Relaxed structures: YSc8

Films of YSc8 with (110) faces were cut to different thicknesses. Each has the bulk's composition, and bare surfaces. Indices refer to the conventional cell of the ordered crystal (I4/mmm). On the cubic axes of the simpler crystal in which Sc and Y aren't told apart, (110) is of the type {100}. The in-plane lattice was held at the bulk's, and all atoms relaxed.

YSc8 (I4/mmm), relaxed in PBEsol:
{"group": "I4/mmm", "cell": {"a": 9.766, "c": 4.595}, "sites": [["Sc", "8h", 0.17, 0.17, 0.5], ["Sc", "8i", 0, 0.3362, 0], ["Y", "2a", 0, 0, 0]]}

The (110) surface of YSc8 (I4/mmm), 6.9 Å film, relaxed in r2SCAN:
9
Lattice="4.6883 0 0 -2.3441 7.0537 0 0 0 17.695" pbc="T T F"
Sc 0 0 6.621
Sc 2.344 2.395 6.674
Sc 0 4.659 6.674
Y 2.344 0 8.847
Sc 0 2.388 8.847
Sc 2.344 4.666 8.847
Sc 2.344 2.395 11.021
Sc 0 4.659 11.021
Sc 0 0 11.074

The (110) surface of YSc8 (I4/mmm), 6.9 Å film, relaxed in PBEsol:
9
Lattice="4.5949 0 0 -2.2974 6.9051 0 0 0 17.695" pbc="T T F"
Sc 0 0 6.649
Sc 2.297 2.336 6.692
Sc 0 4.569 6.692
Y 2.297 0 8.847
Sc 0 2.336 8.847
Sc 2.297 4.569 8.847
Sc 0 0 11.046
Sc 2.297 2.336 11.003
Sc 0 4.569 11.003

The (110) surface of YSc8 (I4/mmm), 13.8 Å film, relaxed in r2SCAN:
18
Lattice="4.6883 0 0 -2.3441 7.0537 0 0 0 24.6009" pbc="T T F"
Sc 0 0 6.563
Sc 2.344 2.397 6.601
Sc 0 4.657 6.601
Y 2.344 0 8.766
Sc 0 2.399 8.776
Sc 2.344 4.654 8.776
Sc 0 0 11.185
Sc 2.344 2.371 11.162
Sc 0 4.682 11.162
Sc 2.344 0 13.416
Sc 0 2.371 13.439
Sc 2.344 4.682 13.439
Y 0 0 15.835
Sc 2.344 2.399 15.825
Sc 0 4.654 15.825
Sc 2.344 0 18.037
Sc 0 2.397 18
Sc 2.344 4.657 18

The (110) surface of YSc8 (I4/mmm), 13.8 Å film, relaxed in PBEsol:
18
Lattice="4.5949 0 0 -2.2974 6.9051 0 0 0 24.6009" pbc="T T F"
Sc 0 0 6.665
Sc 2.297 2.337 6.705
Sc 0 4.569 6.705
Y 2.297 0 8.836
Sc 0 2.339 8.849
Sc 2.297 4.567 8.849
Sc 0 0 11.213
Sc 2.297 2.318 11.19
Sc 0 4.587 11.19
Sc 2.297 0 13.388
Sc 0 2.318 13.411
Sc 2.297 4.587 13.411
Y 0 0 15.764
Sc 2.297 2.339 15.752
Sc 0 4.567 15.752
Sc 2.297 0 17.936
Sc 0 2.337 17.896
Sc 2.297 4.569 17.896

The (110) surface of YSc8 (I4/mmm), 20.7 Å film, relaxed in r2SCAN:
27
Lattice="4.6883 0 0 -2.3441 7.0537 0 0 0 31.5069" pbc="T T F"
Sc 0 0 6.498
Sc 2.344 2.394 6.537
Sc 0 4.66 6.537
Y 2.344 0 8.698
Sc 0 2.397 8.71
Sc 2.344 4.656 8.71
Sc 0 0 11.128
Sc 2.344 2.371 11.095
Sc 0 4.682 11.095
Sc 2.344 0 13.359
Sc 0 2.373 13.382
Sc 2.344 4.681 13.382
Y 0 0 15.753
Sc 2.344 2.407 15.753
Sc 0 4.647 15.753
Sc 2.344 0 18.148
Sc 0 2.373 18.125
Sc 2.344 4.681 18.125
Sc 0 0 20.379
Sc 2.344 2.371 20.412
Sc 0 4.682 20.412
Y 2.344 0 22.809
Sc 0 2.397 22.797
Sc 2.344 4.656 22.797
Sc 0 0 25.009
Sc 2.344 2.394 24.969
Sc 0 4.66 24.969

The (110) surface of YSc8 (I4/mmm), 20.7 Å film, relaxed in PBEsol:
27
Lattice="4.5949 0 0 -2.2974 6.9051 0 0 0 31.5069" pbc="T T F"
Sc 0 0 6.668
Sc 2.297 2.337 6.71
Sc 0 4.568 6.71
Y 2.297 0 8.841
Sc 0 2.338 8.852
Sc 2.297 4.567 8.852
Sc 0 0 11.222
Sc 2.297 2.319 11.195
Sc 0 4.586 11.195
Sc 2.297 0 13.41
Sc 0 2.32 13.434
Sc 2.297 4.585 13.434
Y 0 0 15.753
Sc 2.297 2.348 15.753
Sc 0 4.557 15.753
Sc 2.297 0 18.097
Sc 0 2.32 18.072
Sc 2.297 4.585 18.072
Sc 0 0 20.285
Sc 2.297 2.319 20.311
Sc 0 4.586 20.311
Y 2.297 0 22.666
Sc 0 2.338 22.655
Sc 2.297 4.567 22.655
Sc 0 0 24.839
Sc 2.297 2.337 24.797
Sc 0 4.568 24.797
